Crystal record: Hf2PtSe6 (R-3)

This crystal was derived from Hf2ZrSe6 (R-3; itself made from HfSe2 by substitution) by replacing Zr by Pt.

Method
VASP relaxed the cell in HSE06+D3, with PBE PAW potentials (Se, Hf_pv, Pt), a 450 eV cutoff, Gaussian smearing of 0.1 eV, 25% exact exchange screened at 0.2 1/Å, and energies, forces and stresses corrected to twice the k-points along each axis by r2SCAN's change. That geometry also served for G0W0@HSE06 (VASP).

Computing times, on virtual CPUs of a shared AMD EPYC server
Method | k-points | One run
HSE06+D3 (VASP) | 3×3×3 | not given
r2SCAN+D3(BJ) (VASP) | 6×6×6 | not given
rMS-RPBEl (VASP) | 6×6×6 | not given
GLLB-SC (GPAW) | 6×6×6 | 4.2 min on 2 CPUs
CAM-B3LYP (VASP) | 3×3×3 | not given
G0W0@HSE06 (VASP) | 3×3×3 | not given
evGW0@r2SCAN (VASP) | 3×3×3 | not given
One run is the wall time to compute the 9-atom cell from scratch, at fixed geometry with those k-points, plus any analysis of its bands, orbitals and charges, which differs between methods. Semilocal runs correct the energies, forces and stresses of HSE06+D3 (VASP) for a coarse k-mesh, and a single run's time leaves them out.

The G0W0@HSE06 k-mesh misses a band edge, which was reached by a step of 0.18 eV along the r2SCAN+D3(BJ) bands. Spin-orbit coupling is left out of the properties listed below, though the crystal holds Pt. HSE06+D3 (VASP): In tests on layered crystals, this functional mostly had a layer's own lattice within 1%, but put the layers 2 to 3% too far apart. The HSE06+D3 k-mesh is coarse, which can put its gap about 0.05 eV off.

Structure
The crystal is trigonal (R-3). Its primitive cell in extended XYZ format, in Å:
9
Lattice="3.1624 1.8258 6.3777 -3.1624 1.8258 6.3777 0 -3.6517 6.3777" pbc="T T T"
Se -1.147 1.822 7.924
Se 1.004 1.904 11.209
Se -1.004 -1.904 7.924
Se 1.147 -1.822 11.209
Se 2.151 0.083 7.924
Se -2.151 -0.083 11.209
Pt 0 0 0
Hf 0 0 12.76
Hf 0 0 6.374

Properties
Band gap (eV): HSE06+D3 gives 1.35, G0W0@HSE06 gives 1.78
Volume per atom (Å³): HSE06+D3 gives 24.55

In HSE06+D3 the gap is indirect; the valence edge is mainly Se p. The self-consistent evGW0@r2SCAN in the program VASP gives a band gap of 1.73 eV. CAM-B3LYP typically makes a semiconductor's gap 2.5 eV too wide. The hybrid CAM-B3LYP in the program VASP disagrees on the band gap, giving 3.82 eV. Rev-vdW-DF2 in the program VASP disagrees on the band gap, giving 0.58 eV.